Relaxed structures: MoSi2C3

In MoSi2C3, every Mo atom was replaced by Ti, V or W. Each began in the structure of MoSi2C3, and the atoms and the lattice relaxed within its symmetry.

MoSi2C3 (Cmc21), unstable to distortion according to a learned potential, relaxed in PBEsol (VASP):
{"group": "Cmc2_1", "cell": {"a": 3.104, "b": 17.328, "c": 4.935}, "sites": [["C", "4a", 0, 0.1241, 0.6214], ["C", "4a", 0, 0.2233, 0.1118], ["C", "4a", 0, 0.4327, 0.6188], ["Mo", "4a", 0, 0.4472, 0.0308], ["Si", "4a", 0, 0.1189, 0.0027], ["Si", "4a", 0, 0.2258, 0.4896]]}

TiSi2C3 (Cmc21), relaxed in r2SCAN (VASP):
{"group": "Cmc2_1", "cell": {"a": 3.162, "b": 16.989, "c": 4.979}, "sites": [["C", "4a", 0, 0.1232, 0.8731], ["C", "4a", 0, 0.2225, 0.3822], ["C", "4a", 0, 0.4373, 0.8951], ["Si", "4a", 0, 0.1164, 0.496], ["Si", "4a", 0, 0.2257, 0.0048], ["Ti", "4a", 0, 0.4423, 0.4738]]}

TiSi2C3 (Cmc21), relaxed in PBEsol (VASP):
{"group": "Cmc2_1", "cell": {"a": 3.161, "b": 17.025, "c": 4.93}, "sites": [["C", "4a", 0, 0.1232, 0.6235], ["C", "4a", 0, 0.2222, 0.1147], ["C", "4a", 0, 0.4378, 0.6054], ["Si", "4a", 0, 0.1159, 0.0061], ["Si", "4a", 0, 0.2259, 0.4944], ["Ti", "4a", 0, 0.4426, 0.0309]]}

VSi2C3 (Cmc21), spin-polarized, relaxed in PBEsol (VASP):
{"group": "Cmc2_1", "cell": {"a": 3.109, "b": 16.643, "c": 4.973}, "sites": [["C", "4a", 0, 0.1183, 0.6247], ["C", "4a", 0, 0.2224, 0.116], ["C", "4a", 0, 0.439, 0.6211], ["Si", "4a", 0, 0.1141, 0.0044], ["Si", "4a", 0, 0.2242, 0.4935], ["V", "4a", 0, 0.4449, 0.0152]]}

WSi2C3 (Cmc21), unstable to distortion according to a learned potential, relaxed in r2SCAN (VASP):
{"group": "Cmc2_1", "cell": {"a": 3.151, "b": 17.543, "c": 4.756}, "sites": [["C", "4a", 0, 0.1229, 0.8956], ["C", "4a", 0, 0.2253, 0.3963], ["C", "4a", 0, 0.428, 0.9037], ["Si", "4a", 0, 0.1219, 0.4935], ["Si", "4a", 0, 0.2247, 0.01], ["W", "4a", 0, 0.4508, 0.4259]]}

WSi2C3 (Cmc21), unstable to distortion according to a learned potential, relaxed in PBEsol (VASP):
{"group": "Cmc2_1", "cell": {"a": 3.153, "b": 17.601, "c": 4.698}, "sites": [["C", "4a", 0, 0.123, 0.9003], ["C", "4a", 0, 0.2243, 0.3997], ["C", "4a", 0, 0.4294, 0.9033], ["Si", "4a", 0, 0.1208, 0.4903], ["Si", "4a", 0, 0.2251, 0.0077], ["W", "4a", 0, 0.4503, 0.4238]]}

VSi2C3 (Cmc21), held on the lattice of MoSi2C3, spin-polarized, relaxed in r2SCAN (VASP):
{"group": "Cmc2_1", "cell": {"a": 3.098, "b": 17.302, "c": 5.006}, "sites": [["C", "4a", 0, 0.1211, 0.8744], ["C", "4a", 0, 0.2219, 0.381], ["C", "4a", 0, 0.4387, 0.8841], ["Si", "4a", 0, 0.1159, 0.4959], ["Si", "4a", 0, 0.2246, 0.0036], ["V", "4a", 0, 0.4442, 0.4859]]}

VSi2C3 (Cmc21), held on the lattice of MoSi2C3, spin-polarized, relaxed in PBEsol (VASP):
{"group": "Cmc2_1", "cell": {"a": 3.104, "b": 17.328, "c": 4.935}, "sites": [["C", "4a", 0, 0.1203, 0.88], ["C", "4a", 0, 0.2218, 0.3855], ["C", "4a", 0, 0.4388, 0.8808], ["Si", "4a", 0, 0.1154, 0.4941], ["Si", "4a", 0, 0.2245, 0.0047], ["V", "4a", 0, 0.4447, 0.4799]]}
